Relaxed structures: Cs2NaCl3

One point defect at a time was put into Cs2NaCl3: Na vacancy; Cl vacancy (3-fold site). The perfect cell has 24 atoms. Its lattice was held, and the atoms relaxed.

Cs2NaCl3 (P-3m1), relaxed in PBEsol (GPAW):
{"group": "P-3m1", "cell": {"a": 4.499, "c": 11.503}, "sites": [["Cl", "1b", 0, 0, 0.5], ["Cl", "2d", "1/3", "2/3", 0.1238], ["Cs", "2d", "1/3", "2/3", 0.688], ["Na", "1a", 0, 0, 0]]}

A neutral Na vacancy in Cs2NaCl3 (P-3m1), 24-atom cell, spin-polarized, relaxed in PBEsol (GPAW):
{"group": "P-3m1", "cell": {"a": 8.998, "c": 11.503}, "sites": [["Cl", "1b", 0, 0, 0.5], ["Cl", "2d", "1/3", "2/3", 0.1311], ["Cl", "3f", 0, 0.5, 0.5], ["Cl", "6i", 0.1815, 0.363, 0.8752], ["Cs", "2d", "1/3", "2/3", 0.6761], ["Cs", "6i", 0.1628, 0.3256, 0.3046], ["Na", "3e", 0, 0.5, 0]]}

A neutral Cl vacancy (3-fold site) in Cs2NaCl3 (P-3m1), 24-atom cell, spin-polarized, relaxed in PBEsol (GPAW):
{"group": "P3m1", "cell": {"a": 8.998, "c": 11.503}, "sites": [["Cl", "1b", "1/3", "2/3", 0.8729], ["Cl", "1c", "2/3", "1/3", 0.4998], ["Cl", "3d", 0.0011, 0.5005, 0.1234], ["Cl", "3d", 0.1664, 0.3328, 0.5011], ["Cl", "3d", 0.3313, 0.1657, 0.8789], ["Cs", "1a", 0, 0, 0.6892], ["Cs", "1b", "1/3", "2/3", 0.3135], ["Cs", "3d", 0.334, 0.167, 0.3123], ["Cs", "3d", 0.5013, 0.0026, 0.6874], ["Na", "1c", "2/3", "1/3", 0.0008], ["Na", "3d", 0.1738, 0.3477, 0.9969]]}
